Relaxed structures: Zn2SnGeO6

In Zn2SnGeO6, every Zn atom was replaced by Mg, Cu or Cd. Each began in the structure of Zn2SnGeO6, and the atoms and the lattice relaxed within its symmetry.

Zn2SnGeO6 (R3), relaxed in PBE (GPAW):
{"group": "R3", "cell": {"a": 5.211, "c": 13.747}, "sites": [["Ge", "3a", 0, 0, 0.9995], ["O", "9b", 0.038, 0.7019, 0.0691], ["O", "9b", 0.0505, 0.3679, 0.5745], ["Sn", "3a", 0, 0, 0.5025], ["Zn", "3a", 0, 0, 0.2841], ["Zn", "3a", 0, 0, 0.7803]]}

Cd2SnGeO6 (R3), relaxed in PBE (GPAW):
{"group": "R3", "cell": {"a": 5.464, "c": 13.656}, "sites": [["Cd", "3a", 0, 0, 0.2648], ["Cd", "3a", 0, 0, 0.7651], ["Ge", "3a", 0, 0, 0.0004], ["O", "9b", 0.0072, 0.6023, 0.7418], ["O", "9b", 0.0783, 0.3563, 0.5801], ["Sn", "3a", 0, 0, 0.5012]]}

Cd2SnGeO6 (R3), held on the lattice of Zn2SnGeO6, relaxed in PBE (GPAW):
{"group": "R3", "cell": {"a": 5.212, "c": 13.739}, "sites": [["Cd", "3a", 0, 0, 0.2368], ["Cd", "3a", 0, 0, 0.7334], ["Ge", "3a", 0, 0, 0.0006], ["O", "9b", 0.0206, 0.4146, 0.7523], ["O", "9b", 0.0749, 0.7356, 0.5918], ["Sn", "3a", 0, 0, 0.4996]]}
